Relaxed structures: IrV3O6

Biaxial strain was applied to IrV3O6 in the (0001) plane. Positive strain is tensile. The atoms and the rest of the lattice relaxed, so that the only stress is the imposed one.

IrV3O6 (R3m), -3% biaxial strain in the (0001) plane, relaxed in PBE (VASP):
{"group": "R3m", "cell": {"a": 5.894, "c": 21.132}, "sites": [["Ir", "3a", 0, 0, 0.5458], ["O", "9b", 0.0019, 0.501, 0.7491], ["O", "9b", 0.174, 0.348, 0.5853], ["V", "3a", 0, 0, 0.0666], ["V", "3a", 0, 0, 0.4436], ["V", "3a", 0, 0, 0.9407]]}

IrV3O6 (R3m), -1.5% biaxial strain in the (0001) plane, relaxed in PBE (VASP):
{"group": "R3m", "cell": {"a": 5.986, "c": 20.399}, "sites": [["Ir", "3a", 0, 0, 0.4517], ["O", "9b", 0.0167, 0.5084, 0.7487], ["O", "9b", 0.1679, 0.3357, 0.5841], ["V", "3a", 0, 0, 0.0606], ["V", "3a", 0, 0, 0.5582], ["V", "3a", 0, 0, 0.9311]]}

IrV3O6 (R3m), +1.5% biaxial strain in the (0001) plane, relaxed in PBE (VASP):
{"group": "R3m", "cell": {"a": 6.168, "c": 19.043}, "sites": [["Ir", "3a", 0, 0, 0.5537], ["O", "9b", 0.0039, 0.5019, 0.7496], ["O", "9b", 0.1765, 0.353, 0.5835], ["V", "3a", 0, 0, 0.0727], ["V", "3a", 0, 0, 0.4386], ["V", "3a", 0, 0, 0.9356]]}

IrV3O6 (R3m), +3% biaxial strain in the (0001) plane, relaxed in PBE (VASP):
{"group": "R3m", "cell": {"a": 6.259, "c": 18.488}, "sites": [["Ir", "3a", 0, 0, 0.5559], ["O", "9b", 0.0052, 0.5026, 0.7499], ["O", "9b", 0.1771, 0.3542, 0.5832], ["V", "3a", 0, 0, 0.0741], ["V", "3a", 0, 0, 0.4374], ["V", "3a", 0, 0, 0.9333]]}

IrV3O6 (R3m), +3% biaxial strain in the (0001) plane, other dimensions held, relaxed in PBE (VASP):
{"group": "R3m", "cell": {"a": 6.259, "c": 19.699}, "sites": [["Ir", "3a", 0, 0, 0.551], ["O", "9b", 0.0075, 0.5037, 0.7516], ["O", "9b", 0.1779, 0.3558, 0.5823], ["V", "3a", 0, 0, 0.0732], ["V", "3a", 0, 0, 0.4406], ["V", "3a", 0, 0, 0.9338]]}
